Computed properties of YGeSi (Cmcm)

The starting structure is a calculated one from the Alexandria database (agm003603466).

Method
Structure relaxed by PBEsol in our DFT code. Relaxed separately: the hybrid HSE06 (our DFT code), the machine-learned potential MACE-MPA-0 and r2SCAN (our DFT code).

Computing times, on virtual CPUs of a shared AMD EPYC server
Method | k-points | One run
PBEsol (our DFT code) | 11×10×10 | 83 s on 1 CPU
v2-sregTM (VASP) | 11×10×10 | not given
r2SCAN (our DFT code) | 11×10×10 | 50 s on 1 CPU
HSE06 (our DFT code) | 9×8×8 | 33 s on 8 CPUs
HISS (our DFT code) | 9×8×8 | 2.7 min on 12 CPUs
MACE-MPA-0 | n/a | under 1 s on 1 CPU
One run is the wall time to compute the 6-atom cell from scratch, at fixed geometry with those k-points, plus any analysis of its bands, orbitals and charges, which differs between methods.

HSE06 tends to make a metal's bands too wide and its moments too large, so a GGA is often nearer to measurement. The density of states is a broadened average over interpolated bands, and can be 20% or more from the value at the Fermi level itself.

Structure
The crystal is orthorhombic (Cmcm). Its primitive cell in extended XYZ format, in Å:
6
Lattice="0 0 -3.7982 -3.9639 0 0 -1.982 7.9919 0" pbc="T T T"
Si -3.964 7.268 -2.849
Si -1.982 0.724 -0.95
Ge -1.982 3.943 -2.849
Ge -3.964 4.049 -0.95
Y -3.964 1.641 -2.849
Y -1.982 6.351 -0.95

Properties
Property | Method and value
Formation energy (eV/atom) | PBEsol gives −0.660, HSE06 gives −0.620, MACE-MPA-0 gives −0.590, r2SCAN gives −0.617
Volume per atom (Å³) | PBEsol gives 20.05, HSE06 gives 20.67, MACE-MPA-0 gives 20.85, r2SCAN gives 20.90
Bulk modulus (GPa) | PBEsol gives 84, HSE06 gives 82, MACE-MPA-0 gives 72, r2SCAN gives 82
Density of states at E_F (states/eV per atom) | PBEsol gives 0.43, HSE06 gives 0.35, r2SCAN gives 0.42
Shear modulus (GPa) | PBEsol gives 53, HSE06 gives 54, MACE-MPA-0 gives 46, r2SCAN gives 54
Debye temperature from elasticity (K) | PBEsol gives 388, HSE06 gives 393, MACE-MPA-0 gives 362, r2SCAN gives 391
Highest phonon at Γ (cm⁻¹) | PBEsol gives 423, HSE06 gives 444, MACE-MPA-0 gives 386, r2SCAN gives 443

It has no band gap in PBEsol, and the states at the Fermi level are mainly Y d and Ge p. It has none in HSE06 or HISS either.

Stability
At 0 K, PBEsol finds no imaginary vibration at the zone centre.